Relaxed structures: Cd7S2Se3Te2

In Cd7S2Se3Te2, every Cd atom was replaced by Mg, Zn, Hg or Pb. Each began in the structure of Cd7S2Se3Te2, and the atoms and the lattice relaxed within its symmetry.

Cd7S2Se3Te2 (R3m), relaxed in r2SCAN+rVV10:
{"group": "R3m", "cell": {"a": 4.344, "c": 74.652}, "sites": [["Cd", "3a", 0, 0, 0.1434], ["Cd", "3a", 0, 0, 0.2864], ["Cd", "3a", 0, 0, 0.4236], ["Cd", "3a", 0, 0, 0.5767], ["Cd", "3a", 0, 0, 0.7135], ["Cd", "3a", 0, 0, 0.8569], ["Cd", "3a", 0, 0, 0.9999], ["S", "3a", 0, 0, 0.6105], ["S", "3a", 0, 0, 0.7475], ["Se", "3a", 0, 0, 0.0353], ["Se", "3a", 0, 0, 0.1786], ["Se", "3a", 0, 0, 0.3218], ["Te", "3a", 0, 0, 0.4613], ["Te", "3a", 0, 0, 0.8945]]}

Cd7S2Se3Te2 (R3m), relaxed in HSE12s:
{"group": "R3m", "cell": {"a": 4.37, "c": 75.16}, "sites": [["Cd", "3a", 0, 0, 0.1434], ["Cd", "3a", 0, 0, 0.2864], ["Cd", "3a", 0, 0, 0.4237], ["Cd", "3a", 0, 0, 0.5765], ["Cd", "3a", 0, 0, 0.7136], ["Cd", "3a", 0, 0, 0.8569], ["Cd", "3a", 0, 0, 0], ["S", "3a", 0, 0, 0.6103], ["S", "3a", 0, 0, 0.7475], ["Se", "3a", 0, 0, 0.0353], ["Se", "3a", 0, 0, 0.1786], ["Se", "3a", 0, 0, 0.3218], ["Te", "3a", 0, 0, 0.4615], ["Te", "3a", 0, 0, 0.8945]]}

Cd7S2Se3Te2 (R3m), relaxed in HSE06:
{"group": "R3m", "cell": {"a": 4.373, "c": 75.208}, "sites": [["Cd", "3a", 0, 0, 0], ["Cd", "3a", 0, 0, 0.1431], ["Cd", "3a", 0, 0, 0.2864], ["Cd", "3a", 0, 0, 0.4235], ["Cd", "3a", 0, 0, 0.5762], ["Cd", "3a", 0, 0, 0.7136], ["Cd", "3a", 0, 0, 0.8566], ["S", "3a", 0, 0, 0.2525], ["S", "3a", 0, 0, 0.3897], ["Se", "3a", 0, 0, 0.6782], ["Se", "3a", 0, 0, 0.8214], ["Se", "3a", 0, 0, 0.9646], ["Te", "3a", 0, 0, 0.1055], ["Te", "3a", 0, 0, 0.5385]]}

Mg7S2Se3Te2 (R3m), relaxed in r2SCAN+rVV10:
{"group": "R3m", "cell": {"a": 4.23, "c": 72.929}, "sites": [["Mg", "3a", 0, 0, 0.0001], ["Mg", "3a", 0, 0, 0.1435], ["Mg", "3a", 0, 0, 0.2868], ["Mg", "3a", 0, 0, 0.4228], ["Mg", "3a", 0, 0, 0.5774], ["Mg", "3a", 0, 0, 0.7134], ["Mg", "3a", 0, 0, 0.8567], ["S", "3a", 0, 0, 0.6109], ["S", "3a", 0, 0, 0.7469], ["Se", "3a", 0, 0, 0.0353], ["Se", "3a", 0, 0, 0.1787], ["Se", "3a", 0, 0, 0.322], ["Te", "3a", 0, 0, 0.4609], ["Te", "3a", 0, 0, 0.8947]]}

Mg7S2Se3Te2 (R3m), relaxed in HSE12s:
{"group": "R3m", "cell": {"a": 4.24, "c": 73.124}, "sites": [["Mg", "3a", 0, 0, 0.1433], ["Mg", "3a", 0, 0, 0.2866], ["Mg", "3a", 0, 0, 0.4226], ["Mg", "3a", 0, 0, 0.5771], ["Mg", "3a", 0, 0, 0.7132], ["Mg", "3a", 0, 0, 0.8565], ["Mg", "3a", 0, 0, 0.9999], ["S", "3a", 0, 0, 0.2531], ["S", "3a", 0, 0, 0.3892], ["Se", "3a", 0, 0, 0.678], ["Se", "3a", 0, 0, 0.8213], ["Se", "3a", 0, 0, 0.9647], ["Te", "3a", 0, 0, 0.1052], ["Te", "3a", 0, 0, 0.539]]}

Mg7S2Se3Te2 (R3m), relaxed in HSE06:
{"group": "R3m", "cell": {"a": 4.245, "c": 73.204}, "sites": [["Mg", "3a", 0, 0, 0.1433], ["Mg", "3a", 0, 0, 0.2866], ["Mg", "3a", 0, 0, 0.4226], ["Mg", "3a", 0, 0, 0.5771], ["Mg", "3a", 0, 0, 0.7132], ["Mg", "3a", 0, 0, 0.8565], ["Mg", "3a", 0, 0, 0.9999], ["S", "3a", 0, 0, 0.2531], ["S", "3a", 0, 0, 0.3892], ["Se", "3a", 0, 0, 0.678], ["Se", "3a", 0, 0, 0.8213], ["Se", "3a", 0, 0, 0.9647], ["Te", "3a", 0, 0, 0.1052], ["Te", "3a", 0, 0, 0.539]]}

Zn7S2Se3Te2 (R3m), relaxed in r2SCAN+rVV10:
{"group": "R3m", "cell": {"a": 4.027, "c": 69.054}, "sites": [["S", "3a", 0, 0, 0.2527], ["S", "3a", 0, 0, 0.3897], ["Se", "3a", 0, 0, 0.6782], ["Se", "3a", 0, 0, 0.8214], ["Se", "3a", 0, 0, 0.9647], ["Te", "3a", 0, 0, 0.1052], ["Te", "3a", 0, 0, 0.5384], ["Zn", "3a", 0, 0, 0.0001], ["Zn", "3a", 0, 0, 0.1432], ["Zn", "3a", 0, 0, 0.2865], ["Zn", "3a", 0, 0, 0.4232], ["Zn", "3a", 0, 0, 0.5765], ["Zn", "3a", 0, 0, 0.7136], ["Zn", "3a", 0, 0, 0.8565]]}

Zn7S2Se3Te2 (R3m), relaxed in HSE12s:
{"group": "R3m", "cell": {"a": 4.07, "c": 69.847}, "sites": [["S", "3a", 0, 0, 0.2528], ["S", "3a", 0, 0, 0.3898], ["Se", "3a", 0, 0, 0.6782], ["Se", "3a", 0, 0, 0.8214], ["Se", "3a", 0, 0, 0.9647], ["Te", "3a", 0, 0, 0.1052], ["Te", "3a", 0, 0, 0.5384], ["Zn", "3a", 0, 0, 0], ["Zn", "3a", 0, 0, 0.1432], ["Zn", "3a", 0, 0, 0.2864], ["Zn", "3a", 0, 0, 0.4233], ["Zn", "3a", 0, 0, 0.5764], ["Zn", "3a", 0, 0, 0.7136], ["Zn", "3a", 0, 0, 0.8566]]}

Zn7S2Se3Te2 (R3m), relaxed in HSE06:
{"group": "R3m", "cell": {"a": 4.068, "c": 69.81}, "sites": [["S", "3a", 0, 0, 0.2527], ["S", "3a", 0, 0, 0.3898], ["Se", "3a", 0, 0, 0.6782], ["Se", "3a", 0, 0, 0.8214], ["Se", "3a", 0, 0, 0.9647], ["Te", "3a", 0, 0, 0.1053], ["Te", "3a", 0, 0, 0.5384], ["Zn", "3a", 0, 0, 0], ["Zn", "3a", 0, 0, 0.1432], ["Zn", "3a", 0, 0, 0.2864], ["Zn", "3a", 0, 0, 0.4233], ["Zn", "3a", 0, 0, 0.5764], ["Zn", "3a", 0, 0, 0.7136], ["Zn", "3a", 0, 0, 0.8566]]}

Hg7S2Se3Te2 (R3m), relaxed in r2SCAN+rVV10:
{"group": "R3m", "cell": {"a": 4.369, "c": 75.134}, "sites": [["Hg", "3a", 0, 0, 0.0001], ["Hg", "3a", 0, 0, 0.1429], ["Hg", "3a", 0, 0, 0.2865], ["Hg", "3a", 0, 0, 0.4234], ["Hg", "3a", 0, 0, 0.5762], ["Hg", "3a", 0, 0, 0.7138], ["Hg", "3a", 0, 0, 0.8565], ["S", "3a", 0, 0, 0.2523], ["S", "3a", 0, 0, 0.3898], ["Se", "3a", 0, 0, 0.6783], ["Se", "3a", 0, 0, 0.8215], ["Se", "3a", 0, 0, 0.9647], ["Te", "3a", 0, 0, 0.1055], ["Te", "3a", 0, 0, 0.5386]]}

Hg7S2Se3Te2 (R3m), relaxed in HSE12s:
{"group": "R3m", "cell": {"a": 4.389, "c": 75.424}, "sites": [["Hg", "3a", 0, 0, 0], ["Hg", "3a", 0, 0, 0.1434], ["Hg", "3a", 0, 0, 0.2863], ["Hg", "3a", 0, 0, 0.4241], ["Hg", "3a", 0, 0, 0.5762], ["Hg", "3a", 0, 0, 0.7137], ["Hg", "3a", 0, 0, 0.8571], ["S", "3a", 0, 0, 0.6099], ["S", "3a", 0, 0, 0.7477], ["Se", "3a", 0, 0, 0.0354], ["Se", "3a", 0, 0, 0.1785], ["Se", "3a", 0, 0, 0.3217], ["Te", "3a", 0, 0, 0.4617], ["Te", "3a", 0, 0, 0.8944]]}

Hg7S2Se3Te2 (R3m), relaxed in HSE06:
{"group": "R3m", "cell": {"a": 4.395, "c": 75.506}, "sites": [["Hg", "3a", 0, 0, 0.1434], ["Hg", "3a", 0, 0, 0.2863], ["Hg", "3a", 0, 0, 0.4242], ["Hg", "3a", 0, 0, 0.5762], ["Hg", "3a", 0, 0, 0.7137], ["Hg", "3a", 0, 0, 0.8571], ["Hg", "3a", 0, 0, 0], ["S", "3a", 0, 0, 0.6098], ["S", "3a", 0, 0, 0.7477], ["Se", "3a", 0, 0, 0.0354], ["Se", "3a", 0, 0, 0.1785], ["Se", "3a", 0, 0, 0.3217], ["Te", "3a", 0, 0, 0.4617], ["Te", "3a", 0, 0, 0.8944]]}

Pb7S2Se3Te2 (R3m), unstable to distortion according to a learned potential, relaxed in PBEsol:
{"group": "R3m", "cell": {"a": 4.229, "c": 101.158}, "sites": [["Pb", "3a", 0, 0, 0.0014], ["Pb", "3a", 0, 0, 0.1444], ["Pb", "3a", 0, 0, 0.2878], ["Pb", "3a", 0, 0, 0.4263], ["Pb", "3a", 0, 0, 0.5765], ["Pb", "3a", 0, 0, 0.7152], ["Pb", "3a", 0, 0, 0.8582], ["S", "3a", 0, 0, 0.6086], ["S", "3a", 0, 0, 0.747], ["Se", "3a", 0, 0, 0.0339], ["Se", "3a", 0, 0, 0.1771], ["Se", "3a", 0, 0, 0.3202], ["Te", "3a", 0, 0, 0.4606], ["Te", "3a", 0, 0, 0.8927]]}

Pb7S2Se3Te2 (R3m), unstable to distortion according to a learned potential, relaxed in r2SCAN+rVV10:
{"group": "R3m", "cell": {"a": 4.174, "c": 104.832}, "sites": [["Pb", "3a", 0, 0, 0.0013], ["Pb", "3a", 0, 0, 0.1443], ["Pb", "3a", 0, 0, 0.2877], ["Pb", "3a", 0, 0, 0.4264], ["Pb", "3a", 0, 0, 0.5763], ["Pb", "3a", 0, 0, 0.7151], ["Pb", "3a", 0, 0, 0.8582], ["S", "3a", 0, 0, 0.6085], ["S", "3a", 0, 0, 0.7471], ["Se", "3a", 0, 0, 0.034], ["Se", "3a", 0, 0, 0.1772], ["Se", "3a", 0, 0, 0.3203], ["Te", "3a", 0, 0, 0.4608], ["Te", "3a", 0, 0, 0.8927]]}

Pb7S2Se3Te2 (R3m), unstable to distortion according to a learned potential, relaxed in HSE12s:
{"group": "R3m", "cell": {"a": 4.22, "c": 107.21}, "sites": [["Pb", "3a", 0, 0, 0.0009], ["Pb", "3a", 0, 0, 0.1439], ["Pb", "3a", 0, 0, 0.2874], ["Pb", "3a", 0, 0, 0.4261], ["Pb", "3a", 0, 0, 0.5758], ["Pb", "3a", 0, 0, 0.7147], ["Pb", "3a", 0, 0, 0.8578], ["S", "3a", 0, 0, 0.6089], ["S", "3a", 0, 0, 0.7476], ["Se", "3a", 0, 0, 0.0344], ["Se", "3a", 0, 0, 0.1776], ["Se", "3a", 0, 0, 0.3206], ["Te", "3a", 0, 0, 0.4611], ["Te", "3a", 0, 0, 0.893]]}

Pb7S2Se3Te2 (R3m), unstable to distortion according to a learned potential, relaxed in HSE06:
{"group": "R3m", "cell": {"a": 4.24, "c": 106.527}, "sites": [["Pb", "3a", 0, 0, 0.001], ["Pb", "3a", 0, 0, 0.1439], ["Pb", "3a", 0, 0, 0.2874], ["Pb", "3a", 0, 0, 0.4261], ["Pb", "3a", 0, 0, 0.5759], ["Pb", "3a", 0, 0, 0.7148], ["Pb", "3a", 0, 0, 0.8578], ["S", "3a", 0, 0, 0.6089], ["S", "3a", 0, 0, 0.7476], ["Se", "3a", 0, 0, 0.0344], ["Se", "3a", 0, 0, 0.1775], ["Se", "3a", 0, 0, 0.3206], ["Te", "3a", 0, 0, 0.461], ["Te", "3a", 0, 0, 0.893]]}

Hg7S2Se3Te2 (R3m), held on the lattice of Cd7S2Se3Te2, relaxed in r2SCAN+rVV10:
{"group": "R3m", "cell": {"a": 4.344, "c": 74.653}, "sites": [["Hg", "3a", 0, 0, 0.0001], ["Hg", "3a", 0, 0, 0.1429], ["Hg", "3a", 0, 0, 0.2865], ["Hg", "3a", 0, 0, 0.4233], ["Hg", "3a", 0, 0, 0.5764], ["Hg", "3a", 0, 0, 0.7138], ["Hg", "3a", 0, 0, 0.8565], ["S", "3a", 0, 0, 0.2523], ["S", "3a", 0, 0, 0.3896], ["Se", "3a", 0, 0, 0.6783], ["Se", "3a", 0, 0, 0.8215], ["Se", "3a", 0, 0, 0.9646], ["Te", "3a", 0, 0, 0.1055], ["Te", "3a", 0, 0, 0.5386]]}

Hg7S2Se3Te2 (R3m), held on the lattice of Cd7S2Se3Te2, relaxed in HSE12s:
{"group": "R3m", "cell": {"a": 4.37, "c": 75.163}, "sites": [["Hg", "3a", 0, 0, 0.1434], ["Hg", "3a", 0, 0, 0.2863], ["Hg", "3a", 0, 0, 0.4241], ["Hg", "3a", 0, 0, 0.5762], ["Hg", "3a", 0, 0, 0.7137], ["Hg", "3a", 0, 0, 0.8571], ["Hg", "3a", 0, 0, 0], ["S", "3a", 0, 0, 0.6099], ["S", "3a", 0, 0, 0.7477], ["Se", "3a", 0, 0, 0.0354], ["Se", "3a", 0, 0, 0.1785], ["Se", "3a", 0, 0, 0.3217], ["Te", "3a", 0, 0, 0.4616], ["Te", "3a", 0, 0, 0.8944]]}

Hg7S2Se3Te2 (R3m), held on the lattice of Cd7S2Se3Te2, relaxed in HSE06:
{"group": "R3m", "cell": {"a": 4.373, "c": 75.211}, "sites": [["Hg", "3a", 0, 0, 0.1434], ["Hg", "3a", 0, 0, 0.2863], ["Hg", "3a", 0, 0, 0.4242], ["Hg", "3a", 0, 0, 0.5762], ["Hg", "3a", 0, 0, 0.7137], ["Hg", "3a", 0, 0, 0.8571], ["Hg", "3a", 0, 0, 0], ["S", "3a", 0, 0, 0.6099], ["S", "3a", 0, 0, 0.7477], ["Se", "3a", 0, 0, 0.0354], ["Se", "3a", 0, 0, 0.1785], ["Se", "3a", 0, 0, 0.3217], ["Te", "3a", 0, 0, 0.4616], ["Te", "3a", 0, 0, 0.8944]]}
